Relaxed structures from a DFT study of Pt on C's site in C (Fd-3m)

They can include metastable forms and reference structures, such as a clean host or a free molecule. Learned potentials proposed many of the starting structures, and made any amorphous part.

A periodic cell (C279Pt, charge -2, atomic moments summing to 1.4 μB), relaxed in r2SCAN:
280
Lattice="0 -7.1195 10.6792 -7.1195 -10.6792 0 10.6792 0 -7.1195" pbc="T T T"
C 9.31 -1.373 -6.698
C 4.891 -7.554 -5.79
C 6.676 -5.78 -5.786
C 8.451 -4.008 -5.782
C 8.452 -0.445 -5.787
C 2.939 -9.177 -5.615
C 2.189 -10.212 -4.857
C 3.977 -8.415 -4.857
C 5.779 -6.671 -4.899
C 7.562 -4.895 -4.895
C 5.782 -3.114 -4.894
C 9.346 -3.121 -4.894
C 7.565 -1.334 -4.897
C 3.114 -11.13 -3.993
C 1.298 -9.347 -3.968
C 4.891 -9.347 -3.997
C 6.669 -7.565 -4.008
C 3.113 -7.526 -3.97
C 4.892 -5.777 -4.003
C 6.673 -4.002 -4.004
C 4.893 -2.225 -4.003
C 8.456 -2.224 -4.005
C 6.673 -0.446 -4.003
C 2.224 -12.013 -3.11
C 0.423 -10.231 -3.093
C 4.001 -10.233 -3.113
C 5.779 -8.456 -3.114
C 2.215 -8.446 -3.101
C 0.445 -6.672 -3.113
C 3.998 -6.652 -3.096
C 7.56 -6.677 -3.118
C 2.224 -4.89 -3.11
C 5.782 -4.891 -3.115
C 4.002 -3.111 -3.111
C 7.564 -3.113 -3.116
C 5.785 -1.335 -3.114
C 3.112 -12.91 -2.22
C -2.223 -11.123 -2.226
C 1.328 -11.125 -2.218
C 4.895 -11.12 -2.226
C -0.457 -9.344 -2.212
C 3.109 -9.342 -2.222
C 1.331 -7.56 -2.216
C 4.888 -7.559 -2.224
C -0.441 -5.782 -2.224
C 3.115 -5.772 -2.213
C 6.67 -5.784 -2.229
C 1.337 -4.006 -2.224
C 4.894 -4.001 -2.222
C 8.452 -4.005 -2.228
C 3.113 -2.222 -2.22
C 6.675 -2.225 -2.225
C 2.221 -13.795 -1.335
C 0.442 -12.014 -1.331
C 4.005 -12.004 -1.344
C -1.342 -10.232 -1.327
C 2.22 -10.232 -1.333
C 5.783 -10.232 -1.336
C 0.44 -8.451 -1.328
C 4 -8.453 -1.335
C 7.559 -8.455 -1.339
C -3.102 -8.443 -1.343
C -1.329 -6.668 -1.335
C 2.223 -6.67 -1.328
C 5.776 -6.675 -1.342
C 0.447 -4.894 -1.332
C 4.004 -4.889 -1.326
C 7.563 -4.896 -1.34
C 2.224 -3.115 -1.327
C 5.786 -3.114 -1.334
C 4.004 -1.33 -1.329
C 3.113 -14.679 -0.452
C 4.892 -12.884 -0.464
C 6.662 -7.563 -0.458
C 8.45 -5.785 -0.454
C 1.332 -12.904 -0.444
C -4.007 -11.12 -0.439
C -0.449 -11.124 -0.441
C 3.111 -11.121 -0.447
C -2.228 -9.341 -0.441
C 1.331 -9.342 -0.443
C 4.891 -9.343 -0.447
C -0.446 -7.561 -0.441
C 3.112 -7.563 -0.443
C -3.965 -7.517 -0.447
C -2.211 -5.769 -0.443
C 1.336 -5.783 -0.44
C 4.895 -5.786 -0.444
C -0.441 -4.003 -0.443
C 3.121 -4.007 -0.438
C 6.676 -4.007 -0.446
C 1.336 -2.232 -0.437
C 4.899 -2.228 -0.442
C 0.446 -13.796 0.446
C 4.006 -13.758 0.409
C -1.335 -12.014 0.448
C 2.221 -12.009 0.443
C 5.785 -12.005 0.437
Pt -6.574 -10.234 0.445
C -3.12 -10.233 0.448
C 0.442 -10.231 0.447
C 4.001 -10.232 0.442
C -1.337 -8.452 0.448
C 2.223 -8.453 0.447
C 5.779 -8.456 0.44
C -4.859 -8.4 0.409
C 0.445 -6.673 0.449
C 4.004 -6.676 0.446
C 7.546 -6.681 0.422
C -3.091 -6.648 0.44
C -1.327 -4.889 0.446
C 5.792 -4.904 0.446
C 9.345 -4.896 0.438
C 2.227 -4.896 0.451
C 0.448 -3.117 0.452
C 4.03 -3.139 0.455
C 2.263 -1.386 0.484
C 1.337 -14.685 1.334
C -3.962 -12.95 1.341
C -0.444 -12.905 1.335
C 3.111 -12.894 1.325
C -2.225 -11.125 1.339
C 1.331 -11.12 1.334
C 4.89 -11.121 1.33
C -4.009 -9.346 1.333
C -0.447 -9.342 1.337
C 3.113 -9.343 1.334
C 6.667 -9.347 1.331
C -2.223 -7.559 1.336
C 1.334 -7.564 1.337
C 4.893 -7.566 1.333
C 8.419 -7.563 1.296
C -0.444 -5.784 1.339
C 3.116 -5.788 1.338
C 6.676 -5.791 1.33
C 10.235 -5.778 1.322
C 1.338 -4.011 1.343
C 4.91 -4.02 1.334
C -0.443 -2.237 1.344
C -5.598 -11.369 1.583
C 4.031 -15.506 2.156
C -1.329 -13.8 2.226
C 2.225 -13.788 2.223
C -3.1 -12.023 2.236
C 0.443 -12.011 2.224
C 4.001 -12.011 2.22
C -1.336 -10.233 2.226
C 2.223 -10.232 2.223
C 5.778 -10.237 2.221
C -3.118 -8.457 2.222
C 0.445 -8.454 2.226
C 4.004 -8.456 2.224
C 7.552 -8.463 2.216
C -1.334 -6.675 2.227
C 2.226 -6.677 2.227
C 5.786 -6.68 2.223
C 9.311 -6.698 2.185
C 0.447 -4.9 2.23
C 4.011 -4.904 2.228
C 7.568 -4.9 2.225
C 2.234 -3.138 2.242
C -6.648 -12.082 2.294
C -4.859 -10.269 2.278
C 1.334 -16.467 3.113
C -0.444 -14.685 3.113
C 3.115 -14.672 3.106
C -2.217 -12.908 3.118
C 1.33 -12.898 3.111
C 4.891 -12.9 3.109
C -0.446 -11.121 3.115
C 3.112 -11.122 3.111
C 6.662 -11.133 3.114
C 8.419 -9.381 3.117
C -2.223 -9.343 3.119
C 1.334 -9.344 3.114
C 4.893 -9.346 3.112
C -0.444 -7.564 3.117
C 3.116 -7.566 3.115
C 6.674 -7.569 3.111
C -2.229 -5.787 3.115
C 1.337 -5.789 3.119
C 4.898 -5.79 3.113
C -0.446 -4.015 3.123
C 3.12 -4.018 3.121
C -5.79 -12.965 3.175
C -3.963 -11.126 3.162
C -1.332 -15.577 4.002
C 2.191 -15.537 4.026
C -3.11 -13.798 4.006
C 0.426 -13.776 4.005
C 4 -13.789 3.999
C -4.887 -12.027 4.025
C -1.335 -12.01 4.008
C 2.223 -12.011 4.002
C 5.777 -12.017 4.002
C 7.543 -10.256 4.002
C -3.093 -10.238 4.029
C 0.445 -10.233 4.004
C 4.003 -10.235 4.002
C -1.334 -8.455 4.004
C 2.226 -8.456 4.004
C 5.784 -8.457 4.002
C 0.446 -6.678 4.006
C 4.009 -6.679 4.004
C 7.567 -6.676 4.001
C -1.337 -4.901 4.005
C 2.229 -4.905 4.012
C 0.448 -3.152 4.04
C -0.441 -16.464 4.891
C -2.221 -14.686 4.892
C 1.3 -14.649 4.889
C -4 -12.907 4.902
C -0.453 -12.895 4.891
C 3.112 -12.899 4.893
C -2.214 -11.12 4.907
C 1.335 -11.123 4.892
C 4.892 -11.123 4.894
C -4.004 -9.343 4.896
C -0.443 -9.344 4.895
C 3.116 -9.346 4.892
C 6.67 -9.348 4.894
C -2.228 -7.566 4.892
C 1.337 -7.567 4.894
C 4.898 -7.568 4.893
C -0.447 -5.789 4.895
C 3.119 -5.791 4.894
C 1.334 -4.025 4.913
C -3.108 -15.575 5.778
C 0.434 -15.567 5.79
C -4.89 -13.795 5.784
C -1.337 -13.792 5.785
C 2.217 -13.78 5.789
C -3.111 -12.014 5.79
C 0.443 -12.015 5.78
C 4.002 -12.01 5.784
C -1.328 -10.238 5.788
C 2.225 -10.234 5.783
C 0.447 -8.456 5.783
C 4.006 -8.456 5.783
C -1.337 -6.678 5.781
C 2.228 -6.678 5.784
C 5.793 -6.674 5.776
C 0.447 -4.906 5.792
C -2.209 -16.465 6.661
C -3.999 -14.682 6.666
C -0.448 -14.681 6.676
C -2.224 -12.904 6.676
C 1.334 -12.897 6.676
C -4.004 -11.12 6.673
C -0.44 -11.133 6.668
C 3.114 -11.121 6.676
C -2.226 -9.345 6.668
C 1.337 -9.348 6.67
C -0.446 -7.567 6.67
C 3.121 -7.565 6.67
C 1.338 -5.789 6.674
C -3.089 -17.349 7.539
C -4.886 -15.562 7.544
C 0.445 -10.254 7.548
C -1.333 -15.57 7.564
C -3.113 -13.792 7.563
C -1.333 -12.017 7.563
C -3.115 -10.233 7.562
C -1.341 -8.462 7.551
C 2.224 -8.453 7.563
C 0.445 -6.676 7.562
C -3.962 -16.461 8.409
C -5.791 -14.624 8.393
C -4.004 -12.893 8.448
C -0.443 -9.38 8.42
C 1.336 -7.562 8.446
C -2.218 -14.679 8.453
C -2.226 -11.128 8.452
C -4.857 -17.318 9.292
C -4.89 -13.772 9.328
C -3.114 -12.011 9.34
C -1.34 -10.247 9.338
C 0.422 -8.492 9.307
C -5.596 -16.217 9.986
C -0.619 -7.732 10.065

A periodic cell (C279Pt, charge -1, atomic moments summing to 2.2 μB), relaxed in r2SCAN:
280
Lattice="0 -7.1195 10.6792 -7.1195 -10.6792 0 10.6792 0 -7.1195" pbc="T T T"
Pt 4.004 -10.235 -6.674
C 9.297 -1.383 -6.7
C 4.892 -7.553 -5.786
C 6.676 -5.78 -5.784
C 8.451 -4.008 -5.784
C 8.444 -0.445 -5.786
C 2.917 -9.147 -5.588
C 5.782 -6.67 -4.896
C 7.564 -4.894 -4.893
C 5.781 -3.115 -4.894
C 9.346 -3.118 -4.895
C 7.561 -1.335 -4.896
C 2.177 -10.209 -4.847
C 3.978 -8.405 -4.848
C 3.115 -11.122 -3.995
C 1.292 -9.343 -3.962
C 4.891 -9.343 -3.996
C 6.671 -7.564 -4.007
C 3.112 -7.521 -3.963
C 4.893 -5.777 -4.001
C 6.675 -4.002 -4.005
C 4.893 -2.225 -4.003
C 8.456 -2.223 -4.006
C 6.671 -0.446 -4.001
C 2.225 -12.012 -3.112
C 0.422 -10.23 -3.091
C 4.003 -10.231 -3.111
C 5.78 -8.454 -3.114
C 2.214 -8.444 -3.097
C 0.444 -6.671 -3.112
C 7.562 -6.675 -3.117
C 3.998 -6.65 -3.094
C 2.224 -4.89 -3.11
C 5.784 -4.89 -3.115
C 4.004 -3.113 -3.112
C 7.566 -3.113 -3.116
C 5.785 -1.336 -3.114
C 3.114 -12.907 -2.222
C -2.22 -11.124 -2.227
C 1.33 -11.124 -2.219
C 4.895 -11.121 -2.224
C -0.456 -9.343 -2.211
C 3.11 -9.34 -2.22
C 1.33 -7.559 -2.214
C 4.888 -7.559 -2.224
C -0.443 -5.782 -2.224
C 3.115 -5.771 -2.211
C 6.671 -5.783 -2.228
C 1.336 -4.006 -2.226
C 4.895 -4.001 -2.222
C 8.454 -4.004 -2.228
C 3.115 -2.223 -2.222
C 6.677 -2.224 -2.225
C 2.224 -13.795 -1.335
C 0.445 -12.015 -1.331
C 4.005 -12.008 -1.341
C -1.339 -10.233 -1.327
C 2.221 -10.232 -1.332
C 5.783 -10.232 -1.336
C 0.441 -8.451 -1.327
C 4 -8.452 -1.333
C 7.559 -8.455 -1.34
C -3.098 -8.445 -1.341
C -1.329 -6.669 -1.334
C 2.223 -6.669 -1.327
C 5.777 -6.675 -1.341
C 0.447 -4.894 -1.334
C 4.005 -4.888 -1.327
C 7.565 -4.895 -1.339
C 2.225 -3.116 -1.331
C 5.789 -3.114 -1.334
C 4.009 -1.334 -1.332
C 4.893 -12.892 -0.458
C 6.66 -7.564 -0.459
C 8.45 -5.786 -0.453
C 3.114 -14.682 -0.45
C 1.334 -12.905 -0.443
C -3.994 -11.122 -0.442
C -0.445 -11.124 -0.442
C 3.112 -11.122 -0.447
C -2.223 -9.341 -0.441
C 1.333 -9.342 -0.442
C 4.89 -9.344 -0.447
C -0.445 -7.561 -0.44
C 3.112 -7.562 -0.442
C -3.963 -7.521 -0.445
C -2.213 -5.772 -0.444
C 1.336 -5.782 -0.44
C 4.894 -5.785 -0.445
C -0.442 -4.005 -0.445
C 3.121 -4.005 -0.439
C 6.677 -4.007 -0.446
C 1.336 -2.233 -0.442
C 4.902 -2.228 -0.443
C 0.447 -13.797 0.446
C 4.007 -13.772 0.421
C -1.331 -12.016 0.448
C 2.223 -12.011 0.444
C 5.784 -12.009 0.44
C -3.11 -10.233 0.448
C 0.444 -10.233 0.447
C 4.001 -10.234 0.443
C -1.333 -8.451 0.448
C 2.224 -8.454 0.447
C 5.777 -8.457 0.439
C -4.848 -8.406 0.421
C -3.093 -6.651 0.443
C 0.446 -6.673 0.449
C 4.004 -6.675 0.446
C 7.543 -6.681 0.42
C -1.329 -4.889 0.445
C 2.227 -4.896 0.449
C 5.791 -4.902 0.445
C 9.345 -4.897 0.441
C 0.448 -3.118 0.447
C 4.029 -3.136 0.452
C 2.274 -1.381 0.472
C 1.337 -14.687 1.335
C -3.961 -12.945 1.338
C -0.442 -12.906 1.336
C 3.113 -12.899 1.329
C -2.219 -11.125 1.339
C 1.333 -11.122 1.334
C 4.89 -11.124 1.332
C -3.995 -9.344 1.335
C -0.444 -9.342 1.337
C 3.113 -9.344 1.335
C 6.664 -9.349 1.329
C -2.22 -7.558 1.337
C 1.335 -7.564 1.337
C 4.892 -7.566 1.333
C 8.412 -7.567 1.291
C -0.443 -5.783 1.338
C 3.116 -5.787 1.337
C 6.674 -5.79 1.329
C 10.235 -5.787 1.324
C 1.339 -4.009 1.34
C 4.908 -4.018 1.334
C -0.443 -2.235 1.335
C -5.588 -11.32 1.533
C 4.029 -15.527 2.176
C -1.33 -13.799 2.225
C 2.225 -13.791 2.224
C -3.097 -12.022 2.234
C 0.445 -12.012 2.224
C 4.001 -12.013 2.221
C -1.332 -10.233 2.227
C 2.224 -10.233 2.224
C 5.777 -10.239 2.221
C -3.112 -8.454 2.225
C 0.446 -8.454 2.226
C 4.003 -8.456 2.224
C 7.546 -8.465 2.214
C -1.332 -6.674 2.227
C 2.226 -6.676 2.226
C 5.784 -6.679 2.222
C 9.297 -6.701 2.175
C 0.447 -4.897 2.229
C 4.011 -4.902 2.227
C 7.564 -4.899 2.224
C 2.236 -3.133 2.236
C -6.649 -12.062 2.274
C -4.848 -10.258 2.272
C 1.326 -16.467 3.113
C -0.446 -14.683 3.113
C 3.115 -14.674 3.114
C -2.216 -12.907 3.118
C 1.331 -12.899 3.113
C 4.891 -12.902 3.112
C -0.444 -11.122 3.115
C 3.113 -11.123 3.113
C 6.66 -11.136 3.114
C 8.412 -9.387 3.113
C -2.22 -9.343 3.119
C 1.335 -9.344 3.114
C 4.891 -9.347 3.113
C -0.443 -7.563 3.116
C 3.115 -7.566 3.115
C 6.67 -7.569 3.111
C -2.226 -5.786 3.115
C 1.337 -5.787 3.117
C 4.897 -5.789 3.114
C -0.445 -4.011 3.12
C 3.12 -4.015 3.119
C -5.783 -12.947 3.158
C -3.963 -11.124 3.156
C -1.334 -15.575 4.003
C 2.177 -15.527 4.028
C -3.111 -13.797 4.006
C 0.424 -13.774 4.006
C 4.001 -13.79 4.004
C -4.886 -12.022 4.021
C -1.336 -12.009 4.008
C 2.223 -12.011 4.003
C 5.777 -12.019 4.003
C 7.541 -10.257 4.001
C -3.095 -10.236 4.025
C 0.446 -10.234 4.004
C 4.003 -10.235 4.003
C -1.332 -8.454 4.004
C 2.226 -8.456 4.004
C 5.782 -8.458 4.002
C 0.447 -6.676 4.006
C 4.007 -6.678 4.004
C 7.561 -6.677 4.002
C -1.335 -4.898 4.005
C 2.228 -4.902 4.009
C 0.449 -3.139 4.028
C -0.446 -16.464 4.892
C -2.223 -14.685 4.893
C 1.293 -14.643 4.894
C -4 -12.907 4.901
C -0.455 -12.895 4.891
C 3.111 -12.898 4.896
C -2.216 -11.121 4.904
C 1.335 -11.123 4.892
C 4.892 -11.124 4.895
C -4.004 -9.343 4.896
C -0.443 -9.344 4.894
C 3.116 -9.345 4.892
C 6.668 -9.349 4.894
C -2.227 -7.565 4.892
C 1.337 -7.566 4.894
C 4.896 -7.567 4.892
C -0.445 -5.787 4.895
C 3.118 -5.789 4.894
C 1.336 -4.019 4.906
C -3.109 -15.575 5.779
C 0.429 -15.565 5.792
C -4.891 -13.795 5.784
C -1.339 -13.791 5.785
C 2.216 -13.776 5.793
C -3.112 -12.014 5.789
C 0.442 -12.015 5.779
C 4.002 -12.01 5.786
C -1.33 -10.238 5.785
C 2.226 -10.234 5.782
C 0.447 -8.457 5.782
C 4.006 -8.456 5.782
C -1.337 -6.677 5.781
C 2.228 -6.678 5.783
C 5.79 -6.675 5.779
C 0.447 -4.902 5.789
C -2.212 -16.465 6.663
C -4 -14.683 6.667
C -0.451 -14.679 6.677
C -2.226 -12.905 6.675
C 1.332 -12.895 6.678
C -4.006 -11.122 6.672
C -0.442 -11.134 6.666
C 3.114 -11.121 6.677
C -2.228 -9.347 6.666
C 1.336 -9.348 6.669
C -0.446 -7.568 6.668
C 3.121 -7.566 6.67
C 1.338 -5.788 6.673
C -3.091 -17.351 7.542
C -4.885 -15.568 7.548
C 0.444 -10.255 7.544
C -1.343 -8.464 7.546
C -1.334 -15.571 7.565
C -3.114 -13.793 7.564
C -1.335 -12.018 7.561
C -3.117 -10.236 7.56
C 2.225 -8.454 7.562
C 0.445 -6.678 7.56
C -3.962 -16.463 8.413
C -5.785 -14.642 8.411
C -4.004 -12.897 8.449
C -2.228 -11.13 8.449
C -0.445 -9.386 8.413
C 1.335 -7.564 8.445
C -2.218 -14.679 8.453
C -4.846 -17.329 9.298
C -4.888 -13.778 9.335
C -3.115 -12.014 9.341
C -1.343 -10.251 9.335
C 0.422 -8.502 9.297
C -5.588 -16.267 10.038
C -0.641 -7.762 10.037

A periodic cell (C279Pt, charge +1, atomic moments summing to 0.8 μB), relaxed in r2SCAN:
280
Lattice="0 -7.1195 10.6792 -7.1195 -10.6792 0 10.6792 0 -7.1195" pbc="T T T"
C 9.309 -1.374 -6.682
C 4.892 -7.544 -5.791
C 6.676 -5.779 -5.786
C 8.451 -4.01 -5.783
C 8.443 -0.445 -5.785
C 2.957 -9.196 -5.634
C 2.188 -10.226 -4.855
C 3.992 -8.414 -4.856
C 5.783 -6.668 -4.895
C 7.563 -4.895 -4.893
C 5.782 -3.114 -4.893
C 9.342 -3.124 -4.89
C 7.561 -1.337 -4.893
C 3.115 -11.131 -3.983
C 1.304 -9.339 -3.971
C 4.892 -9.348 -3.987
C 6.67 -7.565 -4.007
C 3.107 -7.531 -3.973
C 4.893 -5.777 -4.003
C 6.673 -4.003 -4.004
C 4.893 -2.224 -4.004
C 8.454 -2.226 -4.004
C 6.671 -0.445 -4.002
C 2.221 -12.017 -3.106
C 0.43 -10.234 -3.098
C 4.002 -10.235 -3.104
C 5.783 -8.453 -3.111
C 2.217 -8.447 -3.099
C 0.446 -6.671 -3.113
C 4.003 -6.658 -3.1
C 7.561 -6.676 -3.117
C 2.226 -4.891 -3.111
C 5.783 -4.891 -3.114
C 4.004 -3.113 -3.113
C 7.563 -3.115 -3.115
C 5.784 -1.336 -3.113
C 3.114 -12.909 -2.218
C -2.222 -11.123 -2.226
C 1.33 -11.125 -2.217
C 4.897 -11.124 -2.22
C -0.452 -9.342 -2.216
C 3.11 -9.342 -2.218
C 1.331 -7.559 -2.215
C 4.891 -7.561 -2.222
C -0.442 -5.783 -2.224
C 3.114 -5.776 -2.215
C 6.671 -5.784 -2.228
C 1.336 -4.007 -2.224
C 4.894 -4.002 -2.223
C 8.453 -4.005 -2.227
C 3.113 -2.223 -2.222
C 6.675 -2.225 -2.224
C 2.221 -13.794 -1.335
C 0.442 -12.015 -1.331
C 4.004 -12.008 -1.339
C -1.337 -10.233 -1.331
C 2.221 -10.233 -1.331
C 5.785 -10.232 -1.333
C 0.442 -8.452 -1.329
C 4.002 -8.453 -1.332
C 7.561 -8.454 -1.338
C -3.097 -8.443 -1.344
C -1.329 -6.67 -1.335
C 2.224 -6.672 -1.329
C 5.78 -6.674 -1.338
C 0.448 -4.896 -1.333
C 4.006 -4.893 -1.33
C 7.562 -4.895 -1.339
C 2.227 -3.119 -1.332
C 5.786 -3.115 -1.335
C 4.005 -1.334 -1.333
C 3.114 -14.679 -0.453
C 4.895 -12.888 -0.46
C 6.665 -7.565 -0.454
C -3.966 -7.519 -0.457
C 8.451 -5.784 -0.453
C 1.333 -12.904 -0.444
C -3.998 -11.118 -0.439
C -0.446 -11.124 -0.442
C 3.112 -11.121 -0.445
C -2.222 -9.34 -0.445
C 1.333 -9.342 -0.442
C 4.892 -9.343 -0.445
C -0.445 -7.562 -0.442
C 3.113 -7.564 -0.442
C -2.214 -5.774 -0.446
C 1.336 -5.785 -0.441
C 4.895 -5.786 -0.444
C -0.444 -4.009 -0.444
C 3.119 -4.009 -0.44
C 6.675 -4.006 -0.446
C 1.334 -2.243 -0.437
C 4.898 -2.228 -0.442
C 0.445 -13.795 0.444
C 4.005 -13.764 0.415
C -1.333 -12.015 0.447
C 2.222 -12.009 0.443
C 5.785 -12.006 0.439
Pt -6.576 -10.232 0.443
C -3.111 -10.234 0.447
C 0.444 -10.232 0.446
C 4.002 -10.232 0.444
C -1.334 -8.452 0.447
C 2.224 -8.454 0.447
C 5.78 -8.455 0.441
C -4.854 -8.396 0.42
C -3.097 -6.654 0.442
C 0.446 -6.675 0.448
C 4.005 -6.676 0.446
C 7.551 -6.676 0.428
C -1.33 -4.893 0.446
C 2.228 -4.9 0.449
C 5.79 -4.9 0.445
C 9.341 -4.892 0.435
C 0.446 -3.127 0.451
C 4.024 -3.134 0.451
C 2.266 -1.391 0.472
C 1.335 -14.683 1.333
C -3.965 -12.948 1.349
C -0.443 -12.905 1.336
C 3.113 -12.893 1.327
C -2.22 -11.127 1.339
C 1.333 -11.121 1.334
C 4.892 -11.12 1.331
C -3.999 -9.349 1.33
C -0.445 -9.343 1.336
C 3.114 -9.343 1.335
C 6.667 -9.347 1.33
C -2.223 -7.561 1.334
C 1.335 -7.565 1.336
C 4.893 -7.566 1.334
C 8.424 -7.57 1.302
C -0.444 -5.787 1.337
C 3.117 -5.789 1.338
C 6.674 -5.789 1.331
C 10.236 -5.778 1.312
C 1.339 -4.016 1.343
C 4.906 -4.017 1.337
C -0.443 -2.247 1.343
C -5.617 -11.356 1.569
C 4.017 -15.5 2.15
C -1.329 -13.799 2.225
C 2.222 -13.784 2.22
C -3.096 -12.025 2.236
C 0.444 -12.011 2.223
C 4.002 -12.008 2.22
C -1.333 -10.233 2.226
C 2.224 -10.232 2.224
C 5.78 -10.235 2.222
C -3.116 -8.454 2.224
C 0.445 -8.454 2.225
C 4.004 -8.455 2.224
C 7.552 -8.462 2.217
C -1.334 -6.676 2.227
C 2.226 -6.678 2.226
C 5.784 -6.678 2.223
C 9.309 -6.684 2.185
C 0.446 -4.902 2.23
C 4.011 -4.904 2.227
C 7.564 -4.895 2.222
C 2.234 -3.141 2.242
C -6.662 -12.088 2.299
C -4.854 -10.259 2.282
C 1.325 -16.466 3.114
C -0.444 -14.684 3.114
C 3.116 -14.662 3.106
C -2.214 -12.91 3.12
C 1.332 -12.897 3.112
C 4.894 -12.894 3.108
C -0.444 -11.122 3.115
C 3.113 -11.12 3.113
C 6.666 -11.129 3.112
C 8.424 -9.377 3.11
C -2.222 -9.345 3.117
C 1.335 -9.344 3.114
C 4.893 -9.345 3.113
C -0.444 -7.565 3.115
C 3.115 -7.566 3.114
C 6.671 -7.568 3.112
C -2.228 -5.787 3.115
C 1.337 -5.791 3.117
C 4.897 -5.79 3.115
C -0.445 -4.016 3.122
C 3.122 -4.02 3.122
C -5.781 -12.962 3.172
C -3.966 -11.135 3.158
C -1.333 -15.576 4.003
C 2.19 -15.536 4.012
C -3.109 -13.799 4.007
C 0.433 -13.779 4.003
C 4.002 -13.781 4
C -4.886 -12.028 4.027
C -1.332 -12.012 4.007
C 2.223 -12.009 4.003
C 5.781 -12.013 4.003
C -3.097 -10.236 4.023
C 0.446 -10.233 4.003
C 4.004 -10.233 4.003
C 7.549 -10.249 4.005
C -1.334 -8.454 4.003
C 2.226 -8.456 4.003
C 5.783 -8.457 4.003
C 0.445 -6.678 4.005
C 4.007 -6.679 4.004
C 7.56 -6.676 4.003
C -1.338 -4.9 4.005
C 2.228 -4.905 4.01
C 0.446 -3.145 4.033
C -0.445 -16.463 4.894
C -2.22 -14.686 4.893
C 1.306 -14.652 4.899
C -3.996 -12.909 4.903
C -0.449 -12.898 4.894
C 3.112 -12.895 4.895
C -2.215 -11.124 4.904
C 1.335 -11.122 4.893
C 4.893 -11.121 4.894
C -4.003 -9.344 4.897
C -0.444 -9.344 4.893
C 3.115 -9.345 4.893
C 6.67 -9.347 4.895
C -2.227 -7.566 4.891
C 1.336 -7.566 4.892
C 4.896 -7.567 4.893
C -0.446 -5.788 4.894
C 3.119 -5.79 4.894
C 1.337 -4.021 4.908
C -3.108 -15.575 5.779
C 0.434 -15.567 5.79
C -4.89 -13.795 5.784
C -1.335 -13.792 5.785
C 2.218 -13.778 5.79
C -3.11 -12.014 5.789
C 0.445 -12.013 5.782
C 4.003 -12.009 5.785
C -1.33 -10.236 5.785
C 2.226 -10.233 5.782
C 0.446 -8.456 5.781
C 4.006 -8.456 5.782
C -1.338 -6.676 5.779
C 2.228 -6.678 5.781
C 5.789 -6.675 5.78
C 0.445 -4.902 5.787
C -2.213 -16.463 6.664
C -3.996 -14.68 6.665
C -0.448 -14.679 6.677
C -2.222 -12.903 6.675
C 1.333 -12.896 6.679
C -4.003 -11.121 6.673
C -0.443 -11.13 6.669
C 3.114 -11.121 6.676
C -2.227 -9.347 6.667
C 1.336 -9.346 6.669
C -0.447 -7.567 6.666
C 3.12 -7.564 6.669
C 1.339 -5.785 6.669
C -3.095 -17.351 7.544
C -4.885 -15.561 7.541
C -1.341 -8.461 7.55
C -1.332 -15.571 7.564
C -3.111 -13.79 7.562
C -1.332 -12.016 7.563
C -3.115 -10.233 7.562
C 0.447 -10.248 7.551
C 2.227 -8.455 7.559
C 0.444 -6.674 7.553
C -3.964 -16.452 8.411
C -5.782 -14.627 8.396
C -4 -12.891 8.446
C -2.226 -11.128 8.45
C -0.451 -9.376 8.423
C 1.334 -7.56 8.436
C -2.216 -14.677 8.451
C -4.852 -17.329 9.287
C -4.888 -13.769 9.328
C -3.113 -12.01 9.341
C -1.34 -10.247 9.338
C 0.434 -8.493 9.306
C -5.613 -16.229 9.998
C -0.602 -7.714 10.085
